Computed properties of ZrTaAlC (P-6m2)

ZrTaAlC was modelled from ZrTiGaC (P-6m2; itself made from Ti2AlC by substitution) by replacing Ga by Al, then replacing Ti by Ta.

Method
Our DFT code relaxed the cell in PBEsol, with our DFT code's soft PAW datasets, plane waves to 420 eV, Gaussian smearing of 0.1 eV. A copy was also relaxed with the machine-learned potential PET-OMAD-S and PBE (GPAW).

Computing times, on virtual CPUs of a shared Intel Xeon (Granite Rapids) server
Method | k-points | One run
PBEsol (our DFT code) | 14×14×3 | 75 s on 1 CPU
PBE (GPAW) | 14×14×3 | not given
PET-OMAD-S | n/a | under 1 s on 1 CPU
One run is the wall time to compute the 8-atom cell from scratch, at fixed geometry with those k-points, plus any analysis of its bands, orbitals and charges, which differs between methods.

The density of states is a broadened average over interpolated bands, and can be 20% or more from the value at the Fermi level itself. The formation energy's elemental references include diamond-cubic C.

Structure
data_ZrTaAlC
_symmetry_space_group_name_H-M 'P-6m2'
_symmetry_Int_Tables_number 187
_cell_length_a 3.159
_cell_length_b 3.159
_cell_length_c 14.22
_cell_angle_alpha 90
_cell_angle_beta 90
_cell_angle_gamma 120
loop_
_atom_site_label
_atom_site_fract_x
_atom_site_fract_y
_atom_site_fract_z
C1 0 0 0.2618
Ta1 0.6667 0.3333 0.3456
Al1 0.3333 0.6667 0.5
Al2 0.6667 0.3333 0
Zr1 0.3333 0.6667 0.1679

Properties
Property | Method and value
Formation energy (eV/atom) | PBEsol gives −0.658, PET-OMAD-S gives −0.659, PBE gives −0.654
Volume per atom (Å³) | PBEsol gives 15.36, PET-OMAD-S gives 15.37, PBE gives 15.74
Bulk modulus (GPa) | PBEsol gives 168, PET-OMAD-S gives 145
Density of states at E_F (states/eV per atom) | PBEsol gives 0.40, PBE gives 0.40
Shear modulus (GPa) | PBEsol gives 110, PET-OMAD-S gives 97
Highest phonon at Γ (cm⁻¹) | PBEsol gives 634, PET-OMAD-S gives 646

It has no band gap in PBEsol, and the states at the Fermi level are mainly Zr d and Ta d.

Stability
At 0 K, PBEsol finds no imaginary vibration at the zone centre.